Relaxed structures: WMoS4

In WMoS4, one Mo atom in 4 was replaced by Cr or In. All runs used one cell of 24 atoms, in which the atoms and the lattice relaxed.

Cr substituting for Mo in WMoS4 (R3m), 1 in 4, relaxed in PBE+D3(BJ) (GPAW) (doubtful):
{"group": "R3m", "cell": {"a": 6.281, "c": 35.991}, "sites": [["Cr", "3a", 0, 0, 0.9998], ["Mo", "9b", 0.1673, 0.3347, 0.3331], ["S", "3a", 0, 0, 0.1228], ["S", "3a", 0, 0, 0.2107], ["S", "3a", 0, 0, 0.6227], ["S", "3a", 0, 0, 0.7102], ["S", "9b", 0, 0.5, 0.2105], ["S", "9b", 0.0003, 0.5001, 0.1227], ["S", "9b", 0.0109, 0.5054, 0.6242], ["S", "9b", 0.011, 0.5055, 0.7087], ["W", "3a", 0, 0, 0.4999], ["W", "9b", 0.1667, 0.3334, 0.8333]]}

In substituting for Mo in WMoS4 (R3m), 1 in 4, relaxed in PBE+D3(BJ) (GPAW):
{"group": "R3m", "cell": {"a": 6.452, "c": 35.51}, "sites": [["In", "3a", 0, 0, 0.9989], ["Mo", "9b", 0.1692, 0.3384, 0.334], ["S", "3a", 0, 0, 0.2913], ["S", "3a", 0, 0, 0.3768], ["S", "3a", 0, 0, 0.7897], ["S", "3a", 0, 0, 0.8769], ["S", "9b", 0.0006, 0.5003, 0.8769], ["S", "9b", 0.0161, 0.5081, 0.3784], ["S", "9b", 0.0228, 0.5114, 0.2884], ["S", "9b", 0.1669, 0.3337, 0.1231], ["W", "3a", 0, 0, 0.5001], ["W", "9b", 0.0001, 0.5001, 0.5]]}
